Relaxed structures: CsPdBr3

In CsPdBr3, every Br atom was replaced by Cl or I. Each began in the structure of CsPdBr3, and the atoms and the lattice relaxed within its symmetry.

CsPdBr3 (C2/m), relaxed in LDA (VASP):
{"group": "C2/m", "cell": {"a": 7.186, "b": 10.427, "c": 8.703, "beta": 93.56}, "sites": [["Br", "4g", 0, 0.3398, 0], ["Br", "8j", 0.2306, 0.1623, 0.6586], ["Cs", "4i", 0.1959, 0, 0.2949], ["Pd", "4i", 0.1418, 0.5, 0.1728]]}

CsPdCl3 (C2/m), relaxed in PBEsol (our DFT code):
{"group": "C2/m", "cell": {"a": 7.426, "b": 10.086, "c": 8.626, "beta": 96.49}, "sites": [["Cl", "4g", 0, 0.3445, 0], ["Cl", "8j", 0.2246, 0.1582, 0.6715], ["Cs", "4i", 0.1917, 0, 0.307], ["Pd", "4i", 0.1427, 0.5, 0.1682]]}

CsPdCl3 (C2/m), relaxed in r2SCAN (our DFT code):
{"group": "C2/m", "cell": {"a": 7.479, "b": 10.182, "c": 8.747, "beta": 96.51}, "sites": [["Cl", "4g", 0, 0.3435, 0], ["Cl", "8j", 0.2258, 0.1583, 0.6724], ["Cs", "4i", 0.1934, 0, 0.3048], ["Pd", "4i", 0.1433, 0.5, 0.1675]]}

CsPdCl3 (C2/m), relaxed in LDA (VASP):
{"group": "C2/m", "cell": {"a": 7.187, "b": 9.807, "c": 8.186, "beta": 94.57}, "sites": [["Cl", "4g", 0, 0.3397, 0], ["Cl", "8j", 0.2203, 0.1614, 0.6654], ["Cs", "4i", 0.1916, 0, 0.2924], ["Pd", "4i", 0.1463, 0.5, 0.1703]]}

CsPdI3 (C2/m), relaxed in PBEsol (our DFT code):
{"group": "C2/m", "cell": {"a": 7.545, "b": 11.603, "c": 9.681, "beta": 93.72}, "sites": [["Cs", "4i", 0.2061, 0, 0.3074], ["I", "4g", 0, 0.3477, 0], ["I", "8j", 0.2392, 0.1593, 0.6602], ["Pd", "4i", 0.1363, 0.5, 0.1732]]}

CsPdI3 (C2/m), relaxed in r2SCAN (our DFT code):
{"group": "C2/m", "cell": {"a": 7.661, "b": 11.891, "c": 9.99, "beta": 93.91}, "sites": [["Cs", "4i", 0.2108, 0, 0.3128], ["I", "4g", 0, 0.3498, 0], ["I", "8j", 0.2426, 0.1572, 0.6651], ["Pd", "4i", 0.1357, 0.5, 0.1704]]}

CsPdI3 (C2/m), relaxed in LDA (VASP):
{"group": "C2/m", "cell": {"a": 7.324, "b": 11.316, "c": 9.449, "beta": 92.4}, "sites": [["Cs", "4i", 0.2062, 0, 0.3032], ["I", "4g", 0, 0.3436, 0], ["I", "8j", 0.2383, 0.1619, 0.6576], ["Pd", "4i", 0.1378, 0.5, 0.1736]]}

CsPdCl3 (C2/m), held on the lattice of CsPdBr3, relaxed in HSE06 (our DFT code):
{"group": "C2/m", "cell": {"a": 7.767, "b": 10.953, "c": 9.452, "beta": 96.8}, "sites": [["Cl", "4g", 0, 0.3575, 0], ["Cl", "8j", 0.2467, 0.147, 0.6861], ["Cs", "4i", 0.1829, 0, 0.3319], ["Pd", "4i", 0.1312, 0.5, 0.1615]]}

CsPdCl3 (C2/m), held on the lattice of CsPdBr3, relaxed in PBEsol (our DFT code):
{"group": "C2/m", "cell": {"a": 7.431, "b": 10.723, "c": 9.022, "beta": 95.04}, "sites": [["Cl", "4g", 0, 0.3552, 0], ["Cl", "8j", 0.2402, 0.1494, 0.6802], ["Cs", "4i", 0.1916, 0, 0.3235], ["Pd", "4i", 0.1346, 0.5, 0.1644]]}

CsPdCl3 (C2/m), held on the lattice of CsPdBr3, relaxed in r2SCAN (our DFT code):
{"group": "C2/m", "cell": {"a": 7.492, "b": 10.866, "c": 9.261, "beta": 95.3}, "sites": [["Cl", "4g", 0, 0.355, 0], ["Cl", "8j", 0.2472, 0.1493, 0.6812], ["Cs", "4i", 0.1926, 0, 0.3245], ["Pd", "4i", 0.1322, 0.5, 0.1637]]}

CsPdCl3 (C2/m), held on the lattice of CsPdBr3, relaxed in LDA (VASP):
{"group": "C2/m", "cell": {"a": 7.185, "b": 10.428, "c": 8.704, "beta": 93.55}, "sites": [["Cl", "4g", 0, 0.3515, 0], ["Cl", "8j", 0.2364, 0.1533, 0.677], ["Cs", "4i", 0.1954, 0, 0.3189], ["Pd", "4i", 0.1373, 0.5, 0.1658]]}
